Crystal record: Cu6AsPS4Se4 (Amm2)

This crystal was derived from Cu3AsS2Se2 (Fmm2) by replacing 50% of the As by P in an ordered pattern.

Structure relaxed by r2SCAN in the program VASP. Relaxed separately: PBEsol (Quantum ESPRESSO), the machine-learned potential MACE-MPA-0 and SOGGA (VASP).

Computing times, on virtual CPUs of a shared Intel Xeon server
Method | k-points | One run
r2SCAN (VASP) | 5×5×4 | not given
r2SCAN (GPAW) | 5×5×4 | 16 min on 8 CPUs
PBEsol (Quantum ESPRESSO) | 5×5×4 | not given
SOGGA (VASP) | 5×5×4 | not given
r2SCAN+rVV10 (VASP) | 5×5×4 | not given
MACE-MPA-0 | n/a | under 1 s on 1 CPU
One run is the wall time to compute the 16-atom cell from scratch, at fixed geometry with those k-points, plus any analysis of its bands, orbitals and charges, which differs between methods.

The formation energy's elemental references include orthorhombic P and the S8 molecule. SOGGA is a GGA for solids, which keeps the gradient expansion to second order. The density of states is a broadened average over interpolated bands, and can be 20% or more from the value at the Fermi level itself.

Orthorhombic, Amm2 (No. 38), with a = 7.539 Å, b = 7.659 Å, c = 10.648 Å
S 4c (0.271, 0, 0.1107), 4c (0.244, 0, 0.6176)
Cu 2a (0, 0, 0.9975), 2b (1/2, 0, 0.5055), 8f (0.255, 0.250, 0.2264)
P 2b (1/2, 0, 0.9944)
As 2a (0, 0, 0.4914)
Se 4e (1/2, 0.259, 0.3717), 4d (0, 0.252, 0.3598)

Formation energy (eV/atom): r2SCAN gives −0.260, PBEsol gives −0.193, MACE-MPA-0 gives −0.194, SOGGA gives −0.173
Volume per atom (Å³): r2SCAN gives 19.21, PBEsol gives 18.79, MACE-MPA-0 gives 19.80, SOGGA gives 18.59
Bulk modulus (GPa): MACE-MPA-0 gives 57
Density of states within 0.4 eV of E_F (states/eV per atom): r2SCAN gives 0.17, PBEsol gives 0.24, SOGGA gives 0.22

It has no band gap in r2SCAN.

At 0 K, MACE-MPA-0 finds no imaginary vibration in a supercell of 64 atoms. Its r2SCAN energy of mixing from Cu3AsS2Se2 and Cu3PS2Se2 in the Fmm2 structure is +3 meV/atom.